Relaxed structures: Al2Cu

One point defect at a time was put into Al2Cu: Cu-on-Al antisite; Cu vacancy; Al-on-Cu antisite. The perfect cell has 27 atoms. Its lattice was held, and the atoms relaxed.

A neutral Cu-on-Al antisite in Al2Cu (P-3m1), 27-atom cell, relaxed in PBEsol (VASP):
{"group": "R3m", "cell": {"a": 8.528, "c": 18.478}, "sites": [["Al", "3a", 0, 0, 0.2171], ["Al", "3a", 0, 0, 0.5495], ["Al", "9b", 0.109, 0.5545, 0.0054], ["Al", "9b", 0.1098, 0.2195, 0.0047], ["Al", "9b", 0.1106, 0.2211, 0.6721], ["Al", "18c", 0.0051, 0.3383, 0.5495], ["Cu", "3a", 0, 0, 0.8902], ["Cu", "9b", 0.2156, 0.1078, 0.7779], ["Cu", "9b", 0.221, 0.1105, 0.111], ["Cu", "9b", 0.2215, 0.4431, 0.1111]]}

A neutral Al-on-Cu antisite in Al2Cu (P-3m1), 27-atom cell, relaxed in PBEsol (VASP):
{"group": "R-3m", "cell": {"a": 8.528, "c": 18.478}, "sites": [["Al", "3a", 0, 0, 0], ["Al", "18h", 0.1051, 0.5526, 0.7774], ["Al", "18h", 0.1098, 0.5549, 0.4371], ["Al", "18h", 0.1108, 0.2217, 0.4366], ["Cu", "6c", 0, 0, 0.333], ["Cu", "18f", 0, 0.3241, 0]]}
